Relaxed structures: Hg3Zn2Te5

In Hg3Zn2Te5, one Zn atom in 6 was replaced by Al, Cu or Cd. All runs used one cell of 30 atoms, in which the atoms and the lattice relaxed.

Hg3Zn2Te5 (F222), relaxed in r2SCAN:
{"group": "F222", "cell": {"a": 6.364, "b": 6.365, "c": 32.151}, "sites": [["Hg", "4a", 0, 0, 0], ["Hg", "8g", 0, 0, 0.1968], ["Te", "4c", 0.25, 0.25, 0.25], ["Te", "8h", 0.25, 0.25, 0.0534], ["Te", "8h", 0.25, 0.25, 0.6433], ["Zn", "8g", 0, 0, 0.4016]]}

Hg3Zn2Te5 (F222), relaxed in PBEsol:
{"group": "F222", "cell": {"a": 6.311, "b": 6.313, "c": 31.837}, "sites": [["Hg", "4a", 0, 0, 0], ["Hg", "8g", 0, 0, 0.1969], ["Te", "4c", 0.25, 0.25, 0.25], ["Te", "8h", 0.25, 0.25, 0.0534], ["Te", "8h", 0.25, 0.25, 0.6434], ["Zn", "8g", 0, 0, 0.4016]]}

Hg3Zn2Te5 (F222), relaxed in HSE06:
{"group": "F222", "cell": {"a": 6.381, "b": 6.382, "c": 32.105}, "sites": [["Hg", "4a", 0, 0, 0], ["Hg", "8g", 0, 0, 0.1971], ["Te", "4c", 0.25, 0.25, 0.25], ["Te", "8h", 0.25, 0.25, 0.0531], ["Te", "8h", 0.25, 0.25, 0.644], ["Zn", "8g", 0, 0, 0.4015]]}

Hg3Zn2Te5 (F222), relaxed in HSEsol:
{"group": "F222", "cell": {"a": 6.3, "b": 6.301, "c": 31.67}, "sites": [["Hg", "4a", 0, 0, 0], ["Hg", "8g", 0, 0, 0.1971], ["Te", "4c", 0.25, 0.25, 0.25], ["Te", "8h", 0.25, 0.25, 0.0531], ["Te", "8h", 0.25, 0.25, 0.6439], ["Zn", "8g", 0, 0, 0.4015]]}

Al substituting for Zn in Hg3Zn2Te5 (F222), 1 in 6, relaxed in r2SCAN:
30
Lattice="4.5084 4.5029 0 9.024 -4.51 0 -2.2542 -2.2514 -16.2522" pbc="T T T"
Te -0.007 -2.276 -14.536
Te 9.023 -2.257 -14.502
Te 4.521 -2.232 -14.536
Zn 4.506 -4.502 -13.058
Zn 0.007 -0.005 -13.058
Al 4.511 -0.002 -13.067
Te 6.769 -4.509 -11.629
Te 2.285 0.007 -11.6
Te 6.737 -0.012 -11.6
Hg 2.257 -2.254 -9.786
Hg 6.753 -2.325 -9.807
Hg 11.293 -2.19 -9.807
Te 4.514 -2.259 -8.103
Te 9.023 -2.257 -8.131
Te 4.508 2.254 -8.103
Hg 9.022 -4.498 -6.38
Hg 4.511 -0.002 -6.37
Hg 9.024 -0.017 -6.38
Te 2.251 0 -4.64
Te 6.771 -0.005 -4.64
Te 11.277 -0.006 -4.64
Zn 6.775 -2.255 -3.206
Zn 11.271 -2.26 -3.206
Zn 6.765 2.249 -3.211
Te 4.516 -2.257 -1.757
Te 4.505 2.252 -1.757
Te 9.023 -2.257 -1.735
Hg 4.511 -0.002 -0.065
Hg 9.09 0.006 -0.047
Hg 13.465 -0.018 -0.047

Al substituting for Zn in Hg3Zn2Te5 (F222), 1 in 6, relaxed in PBEsol:
30
Lattice="4.474 4.47 0 8.9566 -4.4786 0 -2.237 -2.235 -16.0531" pbc="T T T"
Te -0.005 -2.244 -14.366
Te 4.485 -2.232 -14.366
Te 8.955 -2.242 -14.332
Zn 4.48 -4.479 -12.896
Zn 8.956 -4.476 -12.896
Al 4.477 -0.003 -12.905
Te 6.718 -4.477 -11.472
Te 2.252 0.004 -11.442
Te 6.702 -0.01 -11.442
Hg 6.702 -2.295 -9.691
Hg 2.24 -2.238 -9.666
Hg 11.208 -2.189 -9.691
Te 4.481 -2.243 -8.002
Te 8.955 -2.242 -8.03
Te 4.473 2.237 -8.002
Hg 8.954 -4.466 -6.305
Hg 4.477 -0.003 -6.295
Hg 8.956 -0.018 -6.305
Te 2.233 0.001 -4.59
Te 6.72 -0.007 -4.59
Te 11.192 -0.007 -4.591
Zn 6.725 -2.241 -3.168
Zn 11.185 -2.243 -3.168
Zn 6.714 2.232 -3.174
Te 4.482 -2.242 -1.736
Te 8.955 -2.242 -1.712
Te 4.472 2.237 -1.736
Hg 4.477 -0.003 -0.064
Hg 9.008 0.006 -0.041
Hg 13.377 -0.02 -0.041

Al substituting for Zn in Hg3Zn2Te5 (F222), 1 in 6, relaxed in HSE06:
30
Lattice="4.5298 4.5132 0 9.0645 -4.5181 0 -2.2649 -2.2566 -16.2033" pbc="T T T"
Te -0.005 -2.293 -14.497
Te 9.064 -2.261 -14.476
Te 4.538 -2.223 -14.497
Zn 4.528 -4.513 -13.012
Zn 0.006 -0.003 -13.012
Al 4.531 -0.002 -13.023
Te 6.799 -4.517 -11.569
Te 2.309 0.005 -11.557
Te 6.753 -0.008 -11.557
Hg 6.782 -2.318 -9.768
Hg 11.345 -2.203 -9.768
Hg 2.267 -2.258 -9.748
Te 4.533 -2.263 -8.084
Te 9.064 -2.261 -8.112
Te 4.53 2.26 -8.084
Hg 9.062 -4.506 -6.37
Hg 4.531 -0.002 -6.36
Hg 9.065 -0.015 -6.37
Te 2.261 0.001 -4.652
Te 6.802 -0.004 -4.652
Te 11.329 -0.004 -4.652
Zn 6.807 -2.26 -3.2
Zn 11.32 -2.262 -3.2
Zn 6.796 2.255 -3.205
Te 4.537 -2.26 -1.737
Te 9.064 -2.261 -1.712
Te 4.526 2.257 -1.737
Hg 4.531 -0.002 -0.058
Hg 9.12 0.01 -0.038
Hg 13.537 -0.019 -0.038

Cu substituting for Zn in Hg3Zn2Te5 (F222), 1 in 6, relaxed in r2SCAN:
30
Lattice="4.4806 4.4772 0 8.9592 -4.4751 0 -2.2403 -2.2386 -16.0622" pbc="T T T"
Hg -2.193 -2.23 -16.023
Hg 2.24 -2.238 -15.985
Hg 6.672 -2.245 -16.023
Te 0.003 -2.291 -14.282
Te 4.476 -2.185 -14.282
Te 8.96 -2.237 -14.346
Zn 4.468 -4.463 -12.904
Zn 0.011 -0.013 -12.904
Cu 4.48 0.001 -12.906
Te 6.719 -4.475 -11.455
Te 2.294 -0.002 -11.525
Te 6.666 0.003 -11.525
Hg 2.24 -2.238 -9.824
Hg 6.733 -2.188 -9.777
Hg 2.227 2.19 -9.777
Te 4.472 -2.237 -8.062
Te 4.488 2.239 -8.062
Te 8.96 -2.237 -8.037
Hg 0 -0.014 -6.33
Hg 4.48 0.001 -6.344
Hg 8.96 0.015 -6.33
Te 2.243 0.001 -4.603
Te 6.717 0.001 -4.603
Te 11.2 0.002 -4.602
Zn 6.712 -2.238 -3.144
Zn 2.248 2.239 -3.144
Zn 6.72 2.239 -3.14
Te 4.478 -2.232 -1.69
Te 8.96 -2.237 -1.706
Te 4.482 2.234 -1.69

Cu substituting for Zn in Hg3Zn2Te5 (F222), 1 in 6, relaxed in PBEsol:
30
Lattice="4.4396 4.4378 0 8.8772 -4.4357 0 -2.2198 -2.2189 -15.9127" pbc="T T T"
Hg -2.176 -2.21 -15.873
Hg 6.614 -2.226 -15.873
Hg 2.219 -2.218 -15.841
Te 8.878 -2.217 -14.211
Te 0.004 -2.28 -14.148
Te 4.434 -2.156 -14.148
Zn 4.422 -4.419 -12.783
Zn 0.016 -0.018 -12.783
Cu 4.439 0.001 -12.784
Te 2.282 -0.003 -11.416
Te 6.595 0.005 -11.416
Te 6.658 -4.436 -11.347
Hg 2.219 -2.218 -9.725
Hg 6.67 -2.172 -9.686
Hg 2.208 2.173 -9.686
Te 4.433 -2.218 -7.987
Te 8.878 -2.217 -7.965
Te 4.445 2.219 -7.987
Hg -0.001 -0.011 -6.275
Hg 4.439 0.001 -6.286
Hg 8.878 0.013 -6.275
Te 2.222 0 -4.565
Te 6.656 0.001 -4.565
Te 11.097 0.002 -4.563
Zn 6.651 -2.218 -3.115
Zn 2.227 2.219 -3.115
Zn 6.659 2.22 -3.112
Te 4.437 -2.213 -1.671
Te 8.878 -2.217 -1.686
Te 4.441 2.215 -1.671

Cu substituting for Zn in Hg3Zn2Te5 (F222), 1 in 6, relaxed in HSE06:
30
Lattice="4.4989 4.4883 0 8.9973 -4.4879 0 -2.2494 -2.2441 -16.0217" pbc="T T T"
Hg 6.7 -2.253 -15.98
Hg -2.201 -2.235 -15.98
Hg 2.249 -2.244 -15.946
Te 0.004 -2.288 -14.265
Te 4.495 -2.2 -14.265
Te 8.997 -2.244 -14.324
Zn 4.485 -4.475 -12.866
Zn 0.013 -0.013 -12.866
Cu 4.499 0 -12.866
Te 2.294 -0.004 -11.469
Te 6.703 0.004 -11.469
Te 6.748 -4.488 -11.406
Hg 2.249 -2.244 -9.781
Hg 6.76 -2.196 -9.743
Hg 2.237 2.196 -9.743
Te 4.494 -2.243 -8.041
Te 8.997 -2.244 -8.019
Te 4.503 2.243 -8.041
Hg 0 -0.012 -6.324
Hg 4.499 0 -6.334
Hg 8.998 0.012 -6.324
Te 2.251 0 -4.616
Te 6.746 0 -4.616
Te 11.247 0 -4.615
Zn 6.74 -2.245 -3.139
Zn 2.257 2.245 -3.139
Zn 6.748 2.244 -3.136
Te 4.497 -2.24 -1.677
Te 8.997 -2.244 -1.693
Te 4.501 2.241 -1.677

Cd substituting for Zn in Hg3Zn2Te5 (F222), 1 in 6, relaxed in r2SCAN:
30
Lattice="4.5273 4.5273 0 9.053 -4.5256 0 -2.2637 -2.2636 -16.1066" pbc="T T T"
Te 4.527 -2.385 -14.472
Te -0.001 -2.141 -14.472
Te 9.053 -2.262 -14.399
Zn 4.558 -4.558 -12.939
Zn 9.021 -4.493 -12.939
Cd 4.527 0.001 -12.934
Te 6.79 -4.526 -11.48
Te 2.138 0 -11.401
Te 6.915 0.001 -11.401
Hg 2.263 -2.263 -9.696
Hg 6.816 -2.289 -9.734
Hg 11.291 -2.236 -9.734
Te 4.547 -2.257 -8.033
Te 9.053 -2.262 -8.004
Te 4.507 2.258 -8.033
Hg 0.007 -0.012 -6.322
Hg 4.527 0.001 -6.331
Hg 9.046 0.013 -6.322
Te 2.271 -0.005 -4.616
Te 6.783 0.006 -4.616
Te 11.317 0.001 -4.619
Zn 6.784 -2.26 -3.186
Zn 2.269 2.262 -3.186
Zn 6.79 2.264 -3.178
Te 9.053 -2.262 -1.766
Te 4.522 -2.278 -1.744
Te 4.531 2.279 -1.744
Hg 4.527 0.001 -0.065
Hg 9.029 -4.507 -0.035
Hg 9.077 -0.018 -0.035

Cd substituting for Zn in Hg3Zn2Te5 (F222), 1 in 6, relaxed in PBEsol:
30
Lattice="4.4891 4.4893 0 8.9759 -4.4871 0 -2.2445 -2.2446 -15.9494" pbc="T T T"
Te 4.489 -2.361 -14.331
Te 8.976 -2.243 -14.263
Te -0.001 -2.127 -14.331
Zn 4.519 -4.52 -12.812
Zn 8.944 -4.455 -12.812
Cd 4.488 0.001 -12.808
Te 6.732 -4.487 -11.362
Te 2.124 0 -11.288
Te 6.852 0.001 -11.288
Hg 6.754 -2.267 -9.637
Hg 2.244 -2.244 -9.603
Hg 11.198 -2.218 -9.637
Te 4.506 -2.239 -7.954
Te 4.47 2.24 -7.954
Te 8.976 -2.243 -7.928
Hg 0.006 -0.011 -6.263
Hg 4.488 0.001 -6.271
Hg 8.97 0.012 -6.263
Te 2.251 -0.005 -4.575
Te 6.726 0.006 -4.575
Te 11.221 0.002 -4.577
Zn 6.726 -2.241 -3.156
Zn 2.251 2.242 -3.156
Zn 6.733 2.245 -3.148
Te 4.484 -2.258 -1.724
Te 8.976 -2.243 -1.745
Te 4.493 2.26 -1.724
Hg 4.488 0.001 -0.062
Hg 8.954 -4.47 -0.035
Hg 8.999 -0.016 -0.035

Cd substituting for Zn in Hg3Zn2Te5 (F222), 1 in 6, relaxed in HSE06:
30
Lattice="4.537 4.537 0 9.072 -4.535 0 -2.2685 -2.2685 -16.0894" pbc="T T T"
Te 4.537 -2.38 -14.462
Te -0.001 -2.156 -14.462
Te 9.072 -2.267 -14.397
Zn 4.566 -4.566 -12.92
Zn 9.042 -4.505 -12.92
Cd 4.536 0.001 -12.916
Te 6.804 -4.535 -11.442
Te 2.154 0 -11.373
Te 6.919 0.001 -11.373
Hg 2.268 -2.268 -9.682
Hg 6.825 -2.289 -9.714
Hg 11.32 -2.245 -9.714
Te 4.552 -2.263 -8.024
Te 9.072 -2.267 -8.001
Te 4.52 2.264 -8.024
Hg 0.005 -0.009 -6.328
Hg 4.536 0.001 -6.335
Hg 9.067 0.01 -6.328
Te 2.274 -0.004 -4.634
Te 6.798 0.006 -4.634
Te 11.341 0.002 -4.636
Zn 6.799 -2.265 -3.187
Zn 2.274 2.266 -3.187
Zn 6.805 2.269 -3.181
Te 4.532 -2.281 -1.73
Te 9.072 -2.267 -1.749
Te 4.541 2.282 -1.73
Hg 4.536 0.001 -0.059
Hg 9.052 -4.518 -0.033
Hg 9.093 -0.016 -0.033

Cd substituting for Zn in Hg3Zn2Te5 (F222), 1 in 6, relaxed in HSEsol:
30
Lattice="4.4782 4.4782 0 8.9549 -4.4767 0 -2.2391 -2.2391 -15.8728" pbc="T T T"
Te 4.478 -2.35 -14.267
Te -0.001 -2.128 -14.267
Te 8.955 -2.238 -14.202
Zn 4.506 -4.507 -12.746
Zn 8.926 -4.447 -12.746
Cd 4.478 0 -12.743
Te 6.716 -4.477 -11.291
Te 2.126 0 -11.221
Te 6.83 0.001 -11.221
Hg 6.737 -2.261 -9.584
Hg 2.239 -2.239 -9.552
Hg 11.174 -2.215 -9.584
Te 4.494 -2.234 -7.916
Te 8.955 -2.238 -7.892
Te 4.461 2.235 -7.916
Hg 0.006 -0.01 -6.241
Hg 4.478 0 -6.248
Hg 8.95 0.011 -6.241
Te 2.245 -0.005 -4.569
Te 6.71 0.006 -4.569
Te 11.194 0.001 -4.571
Zn 6.711 -2.236 -3.144
Zn 2.245 2.237 -3.144
Zn 6.717 2.24 -3.137
Te 4.474 -2.252 -1.708
Te 8.955 -2.238 -1.727
Te 4.482 2.253 -1.708
Hg 4.478 0 -0.06
Hg 8.934 -4.46 -0.033
Hg 8.977 -0.016 -0.033
